Computed properties of Li2AlInW4O16 (C2)

Li2AlInW4O16 was modelled from LiAlW2O8 (P2; itself made from ZnWO4 by substitution) by replacing 50% of the Al by In in an ordered pattern.

Structure relaxed by PBE in the program Quantum ESPRESSO. Also run on that structure: the hybrid HSE06@PBE (GPAW). Relaxed separately: the machine-learned potential PET-OMat-S.

Computing times, on virtual CPUs of a shared server
Method | k-points | One run
PBE (Quantum ESPRESSO) | 4×4×4 | 2.9 min on 16 CPUs
MS2 (VASP) | 4×4×4 | not given
HSE06@PBE (GPAW) | 2×2×2 | not given
PET-OMat-S | n/a | under 1 s on 1 CPU
One run is the wall time to compute the 24-atom cell from scratch, at fixed geometry with those k-points, plus any analysis of its bands, orbitals and charges, which differs between methods.

Spin-orbit coupling is left out of the properties listed below, though the crystal holds W.

Property | Method and value
Band gap (eV) | PBE gives 2.96, HSE06@PBE gives 4.70
Formation energy (eV/atom) | PBE gives −2.185
Volume per atom (Å³) | PBE gives 11.26, PET-OMat-S gives 11.39
Bulk modulus (GPa) | PET-OMat-S gives 121

In PBE the gap is nearly direct in this ordered cell; the valence edge is mainly O p; the conduction edge is mainly W d.

At 0 K, PET-OMat-S finds no imaginary vibration at the zone centre. Its PBE energy of mixing from LiAlW2O8 and LiInW2O8 in the P2 structure is +12 meV/atom.

data_Li2AlInW4O16
_symmetry_space_group_name_H-M 'C2'
_symmetry_Int_Tables_number 5
_cell_length_a 9.417
_cell_length_b 11.573
_cell_length_c 6.799
_cell_angle_alpha 90
_cell_angle_beta 133.17
_cell_angle_gamma 90
loop_
_atom_site_label
_atom_site_fract_x
_atom_site_fract_y
_atom_site_fract_z
Li1 0.25 0.8474 0.0068
O1 0.4946 0.4422 0.1877
O2 0.0092 0.4539 0.8112
O3 0.27 0.048 0.3089
O4 0.2221 0.0641 0.6756
O5 0.2937 0.3146 0.3339
O6 0.1807 0.3022 0.6243
O7 0.4456 0.1912 0.1437
O8 0.0408 0.1744 0.8236
In1 0 0.6707 0.5
Al1 0 0.1676 0.5
W1 0.2463 0.4061 0.4985
W2 0 0.5896 0
W3 0 0.0837 0